Relaxed structures: ScInAl2N4

In ScInAl2N4, every Sc atom was replaced by Ga or Y. Each began in the structure of ScInAl2N4, and the atoms and the lattice relaxed within its symmetry.

ScInAl2N4 (P2/m), relaxed in LDA (SIESTA):
{"group": "P2/m", "cell": {"a": 5.213, "b": 3.041, "c": 5.292, "beta": 109.18}, "sites": [["Al", "1f", 0, 0.5, 0.5], ["Al", "1g", 0.5, 0, 0.5], ["In", "1e", 0.5, 0.5, 0], ["N", "2m", 0.2369, 0, 0.7163], ["N", "2n", 0.2514, 0.5, 0.2727], ["Sc", "1a", 0, 0, 0]]}

GaInAl2N4 (P2/m), relaxed in PBEsol (VASP):
{"group": "P2/m", "cell": {"a": 5.212, "b": 3.008, "c": 5.235, "beta": 109.29}, "sites": [["Al", "1f", 0, 0.5, 0.5], ["Al", "1g", 0.5, 0, 0.5], ["Ga", "1a", 0, 0, 0], ["In", "1e", 0.5, 0.5, 0], ["N", "2m", 0.2314, 0, 0.7241], ["N", "2n", 0.2465, 0.5, 0.2689]]}

GaInAl2N4 (P2/m), relaxed in LDA (SIESTA):
{"group": "P2/m", "cell": {"a": 5.189, "b": 2.994, "c": 5.212, "beta": 109.28}, "sites": [["Al", "1f", 0, 0.5, 0.5], ["Al", "1g", 0.5, 0, 0.5], ["Ga", "1a", 0, 0, 0], ["In", "1e", 0.5, 0.5, 0], ["N", "2m", 0.2309, 0, 0.723], ["N", "2n", 0.2465, 0.5, 0.2695]]}

YInAl2N4 (P2/m), relaxed in LDA (SIESTA):
{"group": "P2/m", "cell": {"a": 5.316, "b": 3.13, "c": 5.42, "beta": 108.73}, "sites": [["Al", "1f", 0, 0.5, 0.5], ["Al", "1g", 0.5, 0, 0.5], ["In", "1e", 0.5, 0.5, 0], ["N", "2m", 0.2432, 0, 0.7103], ["N", "2n", 0.2634, 0.5, 0.2837], ["Y", "1a", 0, 0, 0]]}

GaInAl2N4 (P2/m), held on the lattice of ScInAl2N4, relaxed in PBEsol (VASP):
{"group": "P2/m", "cell": {"a": 5.247, "b": 3.058, "c": 5.324, "beta": 109.21}, "sites": [["Al", "1f", 0, 0.5, 0.5], ["Al", "1g", 0.5, 0, 0.5], ["Ga", "1a", 0, 0, 0], ["In", "1e", 0.5, 0.5, 0], ["N", "2m", 0.2348, 0, 0.722], ["N", "2n", 0.2438, 0.5, 0.2668]]}

GaInAl2N4 (P2/m), held on the lattice of ScInAl2N4, relaxed in LDA (SIESTA):
{"group": "P2/m", "cell": {"a": 5.213, "b": 3.041, "c": 5.292, "beta": 109.18}, "sites": [["Al", "1f", 0, 0.5, 0.5], ["Al", "1g", 0.5, 0, 0.5], ["Ga", "1a", 0, 0, 0], ["In", "1e", 0.5, 0.5, 0], ["N", "2m", 0.2346, 0, 0.7208], ["N", "2n", 0.2435, 0.5, 0.2672]]}
